Relaxed structures: Gd2GeSi

Biaxial strain was applied to Gd2GeSi in the (001) plane. Positive strain is tensile. Indices refer to the conventional cell of the ordered crystal (Amm2). The atoms and the rest of the lattice relaxed, so that the only stress is the imposed one.

Gd2GeSi (Amm2), -1.6% biaxial strain in the (001) plane, spin-polarized, relaxed in PBEsol (VASP):
{"group": "Amm2", "cell": {"a": 3.821, "b": 4.202, "c": 10.723}, "sites": [["Gd", "2a", 0, 0, 0.8582], ["Gd", "2b", 0.5, 0, 0.1431], ["Ge", "2a", 0, 0, 0.5761], ["Si", "2b", 0.5, 0, 0.4226]]}

Gd2GeSi (Amm2), -0.8% biaxial strain in the (001) plane, spin-polarized, relaxed in PBEsol (VASP):
{"group": "Amm2", "cell": {"a": 3.852, "b": 4.236, "c": 10.68}, "sites": [["Gd", "2a", 0, 0, 0.8591], ["Gd", "2b", 0.5, 0, 0.1421], ["Ge", "2a", 0, 0, 0.5768], ["Si", "2b", 0.5, 0, 0.4219]]}

Gd2GeSi (Amm2), +0.8% biaxial strain in the (001) plane, spin-polarized, relaxed in PBEsol (VASP):
{"group": "Amm2", "cell": {"a": 3.914, "b": 4.305, "c": 10.607}, "sites": [["Gd", "2a", 0, 0, 0.8606], ["Gd", "2b", 0.5, 0, 0.1405], ["Ge", "2a", 0, 0, 0.578], ["Si", "2b", 0.5, 0, 0.4209]]}

Gd2GeSi (Amm2), +1.6% biaxial strain in the (001) plane, spin-polarized, relaxed in PBEsol (VASP):
{"group": "Amm2", "cell": {"a": 3.945, "b": 4.339, "c": 10.574}, "sites": [["Gd", "2a", 0, 0, 0.8611], ["Gd", "2b", 0.5, 0, 0.1399], ["Ge", "2a", 0, 0, 0.5784], ["Si", "2b", 0.5, 0, 0.4206]]}

Gd2GeSi (Amm2), +1.6% biaxial strain in the (001) plane, other dimensions held, spin-polarized, relaxed in PBEsol (VASP):
{"group": "Amm2", "cell": {"a": 3.945, "b": 4.339, "c": 10.642}, "sites": [["Gd", "2a", 0, 0, 0.8611], ["Gd", "2b", 0.5, 0, 0.14], ["Ge", "2a", 0, 0, 0.5782], ["Si", "2b", 0.5, 0, 0.4207]]}
